Relaxed structures: ZnS

Biaxial strain was applied to ZnS in the (001) plane. Positive strain is tensile. The atoms and the rest of the lattice relaxed, so that the only stress is the imposed one.

ZnS (F-43m), relaxed in PBEsol+D3 (SIESTA):
{"group": "F-43m", "cell": {"a": 5.343}, "sites": [["S", "4c", 0.25, 0.25, 0.25], ["Zn", "4a", 0, 0, 0]]}

ZnS (F-43m), -1% biaxial strain in the (001) plane, relaxed in PBEsol (VASP):
{"group": "I-4m2", "cell": {"a": 3.751, "c": 5.423}, "sites": [["S", "2d", 0, 0.5, 0.75], ["Zn", "2a", 0, 0, 0]]}

ZnS (F-43m), -1% biaxial strain in the (001) plane, relaxed in PBEsol+D3 (SIESTA):
{"group": "I-4m2", "cell": {"a": 3.741, "c": 5.41}, "sites": [["S", "2d", 0, 0.5, 0.75], ["Zn", "2a", 0, 0, 0]]}

ZnS (F-43m), +1% biaxial strain in the (001) plane, relaxed in PBEsol (VASP):
{"group": "I-4m2", "cell": {"a": 3.827, "c": 5.293}, "sites": [["S", "2d", 0, 0.5, 0.75], ["Zn", "2a", 0, 0, 0]]}

ZnS (F-43m), +1% biaxial strain in the (001) plane, relaxed in PBEsol+D3 (SIESTA):
{"group": "I-4m2", "cell": {"a": 3.816, "c": 5.275}, "sites": [["S", "2c", 0, 0.5, 0.25], ["Zn", "2a", 0, 0, 0]]}

ZnS (F-43m), +2% biaxial strain in the (001) plane, relaxed in PBEsol (VASP):
{"group": "I-4m2", "cell": {"a": 3.865, "c": 5.226}, "sites": [["S", "2d", 0, 0.5, 0.75], ["Zn", "2a", 0, 0, 0]]}

ZnS (F-43m), +2% biaxial strain in the (001) plane, relaxed in PBEsol+D3 (SIESTA):
{"group": "I-4m2", "cell": {"a": 3.854, "c": 5.206}, "sites": [["S", "2d", 0, 0.5, 0.75], ["Zn", "2a", 0, 0, 0]]}

ZnS (F-43m), +2% biaxial strain in the (001) plane, other dimensions held, relaxed in PBEsol (VASP):
{"group": "I-4m2", "cell": {"a": 3.865, "c": 5.359}, "sites": [["S", "2d", 0, 0.5, 0.75], ["Zn", "2a", 0, 0, 0]]}

ZnS (F-43m), +2% biaxial strain in the (001) plane, other dimensions held, relaxed in PBEsol+D3 (SIESTA):
{"group": "I-4m2", "cell": {"a": 3.854, "c": 5.343}, "sites": [["S", "2d", 0, 0.5, 0.75], ["Zn", "2a", 0, 0, 0]]}
